Relaxed structures: CuAl3

The amount of Si in CuAl3 was varied, by putting it in place of one Al atom (site 3 of 7) in cells of 64 and 16 atoms. In each cell the atoms and the lattice relaxed.

CuAl3 (P-3m1), relaxed in r2SCAN+rVV10:
{"group": "P-3m1", "cell": {"a": 2.792, "c": 34.567}, "sites": [["Al", "1a", 0, 0, 0], ["Al", "1b", 0, 0, 0.5], ["Al", "2c", 0, 0, 0.1342], ["Al", "2c", 0, 0, 0.2496], ["Al", "2d", "1/3", "2/3", 0.0671], ["Al", "2d", "1/3", "2/3", 0.3158], ["Al", "2d", "1/3", "2/3", 0.5672], ["Cu", "2c", 0, 0, 0.374], ["Cu", "2d", "1/3", "2/3", 0.8081]]}

CuAl3 (P-3m1), relaxed in HISS (doubtful: differences from other cells or methods may come from unequal k-meshes, smearings or other settings):
{"group": "P-3m1", "cell": {"a": 2.819, "c": 34.689}, "sites": [["Al", "1a", 0, 0, 0], ["Al", "1b", 0, 0, 0.5], ["Al", "2c", 0, 0, 0.1344], ["Al", "2c", 0, 0, 0.2501], ["Al", "2d", "1/3", "2/3", 0.0676], ["Al", "2d", "1/3", "2/3", 0.3153], ["Al", "2d", "1/3", "2/3", 0.5671], ["Cu", "2c", 0, 0, 0.3736], ["Cu", "2d", "1/3", "2/3", 0.8078]]}

Si substituting for Al (site 3 of 7) in CuAl3 (P-3m1), 2.08% Si, relaxed in r2SCAN:
{"group": "P3m1", "cell": {"a": 5.596, "c": 34.52}, "sites": [["Al", "1a", 0, 0, 0.4329], ["Al", "1a", 0, 0, 0.6848], ["Al", "1b", "1/3", "2/3", 0.0661], ["Al", "1b", "1/3", "2/3", 0.3155], ["Al", "1b", "1/3", "2/3", 0.5674], ["Al", "1c", "2/3", "1/3", 0.1335], ["Al", "1c", "2/3", "1/3", 0.2493], ["Al", "1c", "2/3", "1/3", 0.5001], ["Al", "1c", "2/3", "1/3", 0.751], ["Al", "1c", "2/3", "1/3", 0.8662], ["Al", "1c", "2/3", "1/3", 0.9996], ["Al", "3d", 0.0001, 0.5, 0.4328], ["Al", "3d", 0.0001, 0.5001, 0.6848], ["Al", "3d", 0.1661, 0.3322, 0.9993], ["Al", "3d", 0.1666, 0.3332, 0.1337], ["Al", "3d", 0.1668, 0.3335, 0.2493], ["Al", "3d", 0.1669, 0.3337, 0.751], ["Al", "3d", 0.1669, 0.3338, 0.5002], ["Al", "3d", 0.167, 0.334, 0.8665], ["Al", "3d", 0.3331, 0.1665, 0.3155], ["Al", "3d", 0.3333, 0.1666, 0.0666], ["Al", "3d", 0.3334, 0.1667, 0.5674], ["Al", "3d", 0.5, 0, 0.9328], ["Cu", "1a", 0, 0, 0.1915], ["Cu", "1b", "1/3", "2/3", 0.8088], ["Cu", "1c", "2/3", "1/3", 0.3739], ["Cu", "1c", "2/3", "1/3", 0.6263], ["Cu", "3d", 0.1666, 0.3332, 0.3739], ["Cu", "3d", 0.1667, 0.3335, 0.6264], ["Cu", "3d", 0.333, 0.1665, 0.8088], ["Cu", "3d", 0.5001, 0.0002, 0.1914], ["Si", "1a", 0, 0, 0.9326]]}

Si substituting for Al (site 3 of 7) in CuAl3 (P-3m1), 2.08% Si, relaxed in PBEsol:
{"group": "P3m1", "cell": {"a": 5.621, "c": 34.44}, "sites": [["Al", "1a", 0, 0, 0.4326], ["Al", "1a", 0, 0, 0.6845], ["Al", "1b", "1/3", "2/3", 0.0663], ["Al", "1b", "1/3", "2/3", 0.3159], ["Al", "1b", "1/3", "2/3", 0.5678], ["Al", "1c", "2/3", "1/3", 0.1341], ["Al", "1c", "2/3", "1/3", 0.2492], ["Al", "1c", "2/3", "1/3", 0.5001], ["Al", "1c", "2/3", "1/3", 0.7511], ["Al", "1c", "2/3", "1/3", 0.8656], ["Al", "1c", "2/3", "1/3", 0.9996], ["Al", "3d", 0, 0.5, 0.6844], ["Al", "3d", 0.1659, 0.3319, 0.9992], ["Al", "3d", 0.1666, 0.3332, 0.1342], ["Al", "3d", 0.1668, 0.3335, 0.2492], ["Al", "3d", 0.1668, 0.3337, 0.7511], ["Al", "3d", 0.1668, 0.3337, 0.5002], ["Al", "3d", 0.167, 0.3339, 0.8659], ["Al", "3d", 0.3331, 0.1665, 0.3158], ["Al", "3d", 0.3334, 0.1667, 0.0669], ["Al", "3d", 0.3335, 0.1667, 0.5678], ["Al", "3d", 0.5, 0, 0.4325], ["Al", "3d", 0.5, 0.0001, 0.9324], ["Cu", "1a", 0, 0, 0.1918], ["Cu", "1b", "1/3", "2/3", 0.8085], ["Cu", "1c", "2/3", "1/3", 0.3739], ["Cu", "1c", "2/3", "1/3", 0.6264], ["Cu", "3d", 0.1665, 0.3331, 0.3739], ["Cu", "3d", 0.1667, 0.3334, 0.6264], ["Cu", "3d", 0.3327, 0.1663, 0.8086], ["Cu", "3d", 0.5001, 0.0001, 0.1917], ["Si", "1a", 0, 0, 0.9322]]}

Si substituting for Al (site 3 of 7) in CuAl3 (P-3m1), 2.08% Si, relaxed in r2SCAN+rVV10:
{"group": "P3m1", "cell": {"a": 5.58, "c": 34.52}, "sites": [["Al", "1a", 0, 0, 0.4328], ["Al", "1a", 0, 0, 0.6848], ["Al", "1b", "1/3", "2/3", 0.0661], ["Al", "1b", "1/3", "2/3", 0.3155], ["Al", "1b", "1/3", "2/3", 0.5675], ["Al", "1c", "2/3", "1/3", 0.1336], ["Al", "1c", "2/3", "1/3", 0.2493], ["Al", "1c", "2/3", "1/3", 0.5001], ["Al", "1c", "2/3", "1/3", 0.751], ["Al", "1c", "2/3", "1/3", 0.8662], ["Al", "1c", "2/3", "1/3", 0.9996], ["Al", "3d", 0.0001, 0.5, 0.4327], ["Al", "3d", 0.0002, 0.5001, 0.6848], ["Al", "3d", 0.1661, 0.3322, 0.9993], ["Al", "3d", 0.1666, 0.3332, 0.1337], ["Al", "3d", 0.1668, 0.3335, 0.2493], ["Al", "3d", 0.1668, 0.3337, 0.751], ["Al", "3d", 0.1669, 0.3337, 0.5002], ["Al", "3d", 0.167, 0.334, 0.8665], ["Al", "3d", 0.3331, 0.1665, 0.3155], ["Al", "3d", 0.3333, 0.1667, 0.0666], ["Al", "3d", 0.3334, 0.1667, 0.5675], ["Al", "3d", 0.5, 0.0001, 0.9327], ["Cu", "1a", 0, 0, 0.1915], ["Cu", "1b", "1/3", "2/3", 0.8087], ["Cu", "1c", "2/3", "1/3", 0.3738], ["Cu", "1c", "2/3", "1/3", 0.6264], ["Cu", "3d", 0.1666, 0.3332, 0.3739], ["Cu", "3d", 0.1668, 0.3335, 0.6264], ["Cu", "3d", 0.333, 0.1665, 0.8088], ["Cu", "3d", 0.5001, 0.0002, 0.1914], ["Si", "1a", 0, 0, 0.9326]]}

Si substituting for Al (site 3 of 7) in CuAl3 (P-3m1), 2.08% Si, relaxed in HISS (doubtful: differences from other cells or methods may come from unequal k-meshes, smearings or other settings):
{"group": "P3m1", "cell": {"a": 5.635, "c": 34.592}, "sites": [["Al", "1a", 0, 0, 0.4333], ["Al", "1a", 0, 0, 0.6853], ["Al", "1b", "1/3", "2/3", 0.0658], ["Al", "1b", "1/3", "2/3", 0.3151], ["Al", "1b", "1/3", "2/3", 0.5671], ["Al", "1c", "2/3", "1/3", 0.133], ["Al", "1c", "2/3", "1/3", 0.2493], ["Al", "1c", "2/3", "1/3", 0.5001], ["Al", "1c", "2/3", "1/3", 0.7511], ["Al", "1c", "2/3", "1/3", 0.8666], ["Al", "1c", "2/3", "1/3", 0.9997], ["Al", "3d", 0.0001, 0.5, 0.9329], ["Al", "3d", 0.0001, 0.5001, 0.4332], ["Al", "3d", 0.1661, 0.3322, 0.9992], ["Al", "3d", 0.1666, 0.3333, 0.1332], ["Al", "3d", 0.1668, 0.3336, 0.2492], ["Al", "3d", 0.1668, 0.3337, 0.7511], ["Al", "3d", 0.1669, 0.3337, 0.5002], ["Al", "3d", 0.1672, 0.3345, 0.8669], ["Al", "3d", 0.333, 0.1665, 0.3151], ["Al", "3d", 0.3333, 0.1667, 0.0663], ["Al", "3d", 0.3335, 0.1668, 0.5671], ["Al", "3d", 0.5, 0.0001, 0.6852], ["Cu", "1a", 0, 0, 0.1913], ["Cu", "1b", "1/3", "2/3", 0.809], ["Cu", "1c", "2/3", "1/3", 0.3737], ["Cu", "1c", "2/3", "1/3", 0.6265], ["Cu", "3d", 0.1665, 0.333, 0.3738], ["Cu", "3d", 0.1667, 0.3335, 0.6265], ["Cu", "3d", 0.3329, 0.1664, 0.8091], ["Cu", "3d", 0.5, 0.0001, 0.1911], ["Si", "1a", 0, 0, 0.9327]]}

Si substituting for Al (site 3 of 7) in CuAl3 (P-3m1), 2.08% Si, relaxed in HSE06 (doubtful: differences from other cells or methods may come from unequal k-meshes, smearings or other settings):
{"group": "P3m1", "cell": {"a": 5.656, "c": 34.672}, "sites": [["Al", "1a", 0, 0, 0.4332], ["Al", "1a", 0, 0, 0.6853], ["Al", "1b", "1/3", "2/3", 0.0658], ["Al", "1b", "1/3", "2/3", 0.3151], ["Al", "1b", "1/3", "2/3", 0.5672], ["Al", "1c", "2/3", "1/3", 0.1331], ["Al", "1c", "2/3", "1/3", 0.2492], ["Al", "1c", "2/3", "1/3", 0.5001], ["Al", "1c", "2/3", "1/3", 0.7512], ["Al", "1c", "2/3", "1/3", 0.8665], ["Al", "1c", "2/3", "1/3", 0.9997], ["Al", "3d", 0, 0.5, 0.4331], ["Al", "3d", 0.0001, 0.5001, 0.9329], ["Al", "3d", 0.166, 0.332, 0.9993], ["Al", "3d", 0.1666, 0.3333, 0.1333], ["Al", "3d", 0.1668, 0.3336, 0.2491], ["Al", "3d", 0.1668, 0.3337, 0.7511], ["Al", "3d", 0.1668, 0.3337, 0.5002], ["Al", "3d", 0.1672, 0.3344, 0.8669], ["Al", "3d", 0.333, 0.1665, 0.3151], ["Al", "3d", 0.3334, 0.1667, 0.0664], ["Al", "3d", 0.3336, 0.1668, 0.5672], ["Al", "3d", 0.5, 0.0001, 0.6852], ["Cu", "1a", 0, 0, 0.1912], ["Cu", "1b", "1/3", "2/3", 0.809], ["Cu", "1c", "2/3", "1/3", 0.3737], ["Cu", "1c", "2/3", "1/3", 0.6265], ["Cu", "3d", 0.1665, 0.333, 0.3737], ["Cu", "3d", 0.1667, 0.3334, 0.6266], ["Cu", "3d", 0.3328, 0.1664, 0.8091], ["Cu", "3d", 0.5, 0.0001, 0.1911], ["Si", "1a", 0, 0, 0.9326]]}

Si substituting for Al (site 3 of 7) in CuAl3 (P-3m1), 8.33% Si, relaxed in r2SCAN:
16
Lattice="2.7994 0 0 -1.3997 2.4244 0 0 0 34.2124" pbc="T T T"
Al 0 1.616 2.167
Al 0 0 4.487
Cu 1.4 0.808 6.486
Al 0 0 8.485
Al 0 1.616 10.765
Cu 0 0 12.784
Al 1.4 0.808 14.817
Al 0 0 17.133
Al 0 1.616 19.448
Cu 0 0 21.482
Al 1.4 0.808 23.496
Al 0 0 25.768
Cu 0 1.616 27.764
Al 0 0 29.729
Si 1.4 0.808 31.901
Al 0 0 34.093

Si substituting for Al (site 3 of 7) in CuAl3 (P-3m1), 8.33% Si, relaxed in PBEsol:
16
Lattice="2.8115 0 0 -1.4058 2.4349 0 0 0 34.1398" pbc="T T T"
Al 0 1.623 2.177
Al 0 0 4.503
Cu 1.406 0.812 6.485
Al 0 0 8.466
Al 0 1.623 10.757
Cu 0 0 12.758
Al 1.406 0.812 14.775
Al 0 0 17.097
Al 0 1.623 19.418
Cu 0 0 21.434
Al 1.406 0.812 23.43
Al 0 0 25.713
Cu 0 1.623 27.693
Al 0 0 29.644
Si 1.406 0.812 31.821
Al 0 0 34.018

Si substituting for Al (site 3 of 7) in CuAl3 (P-3m1), 8.33% Si, relaxed in r2SCAN+rVV10:
16
Lattice="2.7913 0 0 -1.3956 2.4173 0 0 0 34.2172" pbc="T T T"
Al 0 1.612 2.17
Al 0 0 4.49
Cu 1.396 0.806 6.487
Al 0 0 8.485
Al 0 1.612 10.765
Cu 0 0 12.782
Al 1.396 0.806 14.815
Al 0 0 17.135
Al 0 1.612 19.454
Cu 0 0 21.487
Al 1.396 0.806 23.5
Al 0 0 25.774
Cu 0 1.612 27.767
Al 0 0 29.732
Si 1.396 0.806 31.904
Al 0 0 34.098

Si substituting for Al (site 3 of 7) in CuAl3 (P-3m1), 8.33% Si, relaxed in HISS (doubtful: differences from other cells or methods may come from unequal k-meshes, smearings or other settings):
16
Lattice="2.8284 0 0 -1.4142 2.4495 0 0 0 34.1067" pbc="T T T"
Al 0 1.633 2.124
Al 0 0 4.445
Cu 1.414 0.816 6.445
Al 0 0 8.447
Al 0 1.633 10.694
Cu 0 0 12.705
Al 1.414 0.816 14.761
Al 0 0 17.083
Al 0 1.633 19.409
Cu 0 0 21.467
Al 1.414 0.816 23.476
Al 0 0 25.719
Cu 0 1.633 27.719
Al 0 0 29.681
Si 1.414 0.816 31.803
Al 0 0 33.93

Si substituting for Al (site 3 of 7) in CuAl3 (P-3m1), 8.33% Si, relaxed in HSE06 (doubtful: differences from other cells or methods may come from unequal k-meshes, smearings or other settings):
16
Lattice="2.8403 0 0 -1.4202 2.4598 0 0 0 34.1927" pbc="T T T"
Al 0 1.64 2.135
Al 0 0 4.462
Cu 1.42 0.82 6.464
Al 0 0 8.468
Al 0 1.64 10.723
Cu 0 0 12.735
Al 1.42 0.82 14.792
Al 0 0 17.127
Al 0 1.64 19.464
Cu 0 0 21.523
Al 1.42 0.82 23.533
Al 0 0 25.783
Cu 0 1.64 27.785
Al 0 0 29.751
Si 1.42 0.82 31.878
Al 0 0 34.014
